Relaxed structures: MoSeTe

A uniaxial stress strained a sheet of MoSeTe in its plane, at right angles to a shortest lattice vector. Positive strain is tensile. The atoms and the rest of the lattice relaxed, so that the only stress is the imposed one.

A sheet of MoSeTe, relaxed in PBE (VASP):
6
Lattice="5.9379 0 0 0 3.4379 0 0 0 16.6667" pbc="T T F"
Te 4.032 0 6.501
Se 1.08 1.719 6.68
Mo 2.004 0 8.334
Mo 5.088 1.719 8.334
Se 1.08 1.719 9.988
Te 4.032 0 10.166

A sheet of MoSeTe, -1.2% uniaxial strain in its plane, at right angles to a shortest lattice vector, relaxed in PBE (VASP):
6
Lattice="5.8668 0 0 0 3.4474 0 0 0 16.6667" pbc="T T F"
Te 3.986 0 6.493
Se 1.069 1.724 6.677
Mo 1.98 0 8.334
Mo 5.018 1.724 8.334
Se 1.069 1.724 9.991
Te 3.986 0 10.174

A sheet of MoSeTe, +1.2% uniaxial strain in its plane, at right angles to a shortest lattice vector, relaxed in PBE (VASP):
6
Lattice="6.0093 0 0 0 3.4291 0 0 0 16.6667" pbc="T T F"
Te 4.078 0 6.51
Se 1.091 1.715 6.683
Mo 2.028 0 8.334
Mo 5.157 1.715 8.334
Se 1.091 1.715 9.984
Te 4.078 0 10.157

A sheet of MoSeTe, +2.4% uniaxial strain in its plane, at right angles to a shortest lattice vector, relaxed in PBE (VASP):
6
Lattice="6.0805 0 0 0 3.421 0 0 0 16.6667" pbc="T T F"
Te 4.125 0 6.518
Se 1.102 1.71 6.686
Mo 2.052 0 8.334
Mo 5.226 1.71 8.334
Se 1.102 1.71 9.981
Te 4.125 0 10.149

A sheet of MoSeTe, +2.4% uniaxial strain in its plane, at right angles to a shortest lattice vector, other dimensions held, relaxed in PBE (VASP):
6
Lattice="6.0805 0 0 0 3.438 0 0 0 16.6667" pbc="T T F"
Te 4.125 0 6.522
Se 1.103 1.719 6.689
Mo 2.05 0 8.334
Mo 5.225 1.719 8.334
Se 1.103 1.719 9.978
Te 4.125 0 10.145
